Computed properties of Hf5NbCo4 (P4/mmm)

Hf5NbCo4 was built from Hf5MoRu4 (P4/mmm) by replacing Ru by Co, then replacing Mo by Nb.

Structure relaxed by r2SCAN in our DFT code. Relaxed separately: the hybrid HSE06 (our DFT code), PBEsol (our DFT code) and the machine-learned potential PET-OMat-S.

Computing times, on virtual CPUs of a shared AMD EPYC server
Method | k-points | One run
r2SCAN (our DFT code) | 10×10×2 | 93 s on 2 CPUs
r2SCAN (GPAW) | 10×10×2 | not given
PBEsol (our DFT code) | 10×10×2 | 97 s on 1 CPU
r2SCAN (our DFT code, second run) | 10×10×2 | 72 s on 1 CPU
HSE06 (our DFT code) | 10×10×2 | 73 s on 16 CPUs
PET-OMat-S | n/a | under 1 s on 1 CPU
One run is the wall time to compute the 10-atom cell from scratch, at fixed geometry with those k-points, plus any analysis of its bands, orbitals and charges, which differs between methods.

r2SCAN tends to overstate a metal's moments. HSE06 tends to make a metal's bands too wide and its moments too large, so a GGA is often nearer to measurement. The density of states is a broadened average over interpolated bands, and can be 20% or more from the value at the Fermi level itself. The spins were started parallel, and another order may lie lower.

The crystal is tetragonal (P4/mmm). Its primitive cell in extended XYZ format, in Å:
10
Lattice="3.162 0 0 0 0 -3.162 0 16.7574 0" pbc="T T T"
Nb 1.581 8.379 -1.581
Co 1.581 1.579 -1.581
Co 1.581 15.179 -1.581
Co 1.581 4.77 -1.581
Co 1.581 11.988 -1.581
Hf 0 0 0
Hf 0 3.178 0
Hf 0 13.579 0
Hf 0 6.365 0
Hf 0 10.392 0

Formation energy (eV/atom): r2SCAN gives −0.311, HSE06 gives −0.417, PBEsol gives −0.290, PET-OMat-S gives −0.303
Spin moment per atom (μB): r2SCAN gives 0.37, HSE06 gives 0.40, PBEsol gives 0.15
Volume per atom (Å³): r2SCAN gives 16.75, HSE06 gives 17.27, PBEsol gives 15.93, PET-OMat-S gives 16.61
Bulk modulus (GPa): PET-OMat-S gives 145
Density of states at E_F (states/eV per atom): r2SCAN gives 0.54, HSE06 gives 0.39, PBEsol gives 0.90

It has no band gap in r2SCAN. It has none in HSE06 either.

At 0 K, PET-OMat-S finds no imaginary vibration in a supercell of 40 atoms.